Relaxed structures: Ru2Co3

The outermost plane of Ru on both faces of a (001) film of Ru2Co3 was replaced by Cu, Pd or Ir. The film has 10 atoms in its cell. They relaxed, at the in-plane lattice that an earlier step gave it.

A (001) film of Ru2Co3, about 13 Å thick ({110} on the underlying cubic axes), spin-polarized, relaxed in PBEsol:
10
Lattice="3.576 0 0 0 2.5866 0 0 0 24.2982" pbc="T T F"
Ru 1.788 1.293 6.64
Co 0 0 7.716
Co 1.788 1.293 9.02
Co 0 0 10.147
Ru 1.788 1.293 11.499
Ru 0 0 12.799
Co 1.788 1.293 14.151
Co 0 0 15.278
Co 1.788 1.293 16.582
Ru 0 0 17.658

A (001) film of Ru2Co3, about 13 Å thick ({110} on the underlying cubic axes), spin-polarized, relaxed in r2SCAN (doubtful):
10
Lattice="3.576 0 0 0 2.5866 0 0 0 24.2982" pbc="T T F"
Ru 1.788 1.293 6.445
Co 0 0 7.658
Co 1.788 1.293 8.926
Co 0 0 10.091
Ru 1.788 1.293 11.505
Ru 0 0 12.793
Co 1.788 1.293 14.207
Co 0 0 15.372
Co 1.788 1.293 16.64
Ru 0 0 17.853

A (001) film of Ru2Co3, about 13 Å thick ({110} on the underlying cubic axes), with Cu for the outermost Ru, spin-polarized, relaxed in PBEsol:
10
Lattice="3.576 0 0 0 2.5866 0 0 0 24.0194" pbc="T T F"
Cu 1.788 1.293 6.48
Co 0 0 7.685
Co 1.788 1.293 8.868
Co 0 0 10.015
Ru 1.788 1.293 11.338
Ru 0 0 12.681
Co 1.788 1.293 14.005
Co 0 0 15.151
Co 1.788 1.293 16.335
Cu 0 0 17.539

A (001) film of Ru2Co3, about 13 Å thick ({110} on the underlying cubic axes), with Cu for the outermost Ru, spin-polarized, relaxed in r2SCAN (doubtful):
10
Lattice="3.576 0 0 0 2.5866 0 0 0 24.0194" pbc="T T F"
Cu 1.788 1.293 6.36
Co 0 0 7.582
Co 1.788 1.293 8.786
Co 0 0 9.972
Ru 1.788 1.293 11.356
Ru 0 0 12.663
Co 1.788 1.293 14.047
Co 0 0 15.234
Co 1.788 1.293 16.437
Cu 0 0 17.659

A (001) film of Ru2Co3, about 13 Å thick ({110} on the underlying cubic axes), with Pd for the outermost Ru, spin-polarized, relaxed in PBEsol:
10
Lattice="3.576 0 0 0 2.5866 0 0 0 24.0194" pbc="T T F"
Pd 1.788 1.293 6.34
Co 0 0 7.7
Co 1.788 1.293 8.839
Co 0 0 10.021
Ru 1.788 1.293 11.347
Ru 0 0 12.672
Co 1.788 1.293 13.998
Co 0 0 15.181
Co 1.788 1.293 16.32
Pd 0 0 17.679

A (001) film of Ru2Co3, about 13 Å thick ({110} on the underlying cubic axes), with Pd for the outermost Ru, spin-polarized, relaxed in r2SCAN:
10
Lattice="3.576 0 0 0 2.5866 0 0 0 24.0194" pbc="T T F"
Pd 1.788 1.293 6.22
Co 0 0 7.622
Co 1.788 1.293 8.762
Co 0 0 9.978
Ru 1.788 1.293 11.354
Ru 0 0 12.665
Co 1.788 1.293 14.042
Co 0 0 15.257
Co 1.788 1.293 16.398
Pd 0 0 17.799

A (001) film of Ru2Co3, about 13 Å thick ({110} on the underlying cubic axes), with Ir for the outermost Ru, spin-polarized, relaxed in PBEsol:
10
Lattice="3.576 0 0 0 2.5866 0 0 0 24.0194" pbc="T T F"
Ir 1.788 1.293 6.443
Co 0 0 7.595
Co 1.788 1.293 8.881
Co 0 0 10.007
Ru 1.788 1.293 11.354
Ru 0 0 12.666
Co 1.788 1.293 14.013
Co 0 0 15.138
Co 1.788 1.293 16.425
Ir 0 0 17.576

A (001) film of Ru2Co3, about 13 Å thick ({110} on the underlying cubic axes), with Ir for the outermost Ru, spin-polarized, relaxed in r2SCAN (doubtful):
10
Lattice="3.576 0 0 0 2.5866 0 0 0 24.0194" pbc="T T F"
Ir 1.788 1.293 6.312
Co 0 0 7.489
Co 1.788 1.293 8.795
Co 0 0 9.948
Ru 1.788 1.293 11.368
Ru 0 0 12.652
Co 1.788 1.293 14.072
Co 0 0 15.224
Co 1.788 1.293 16.531
Ir 0 0 17.707
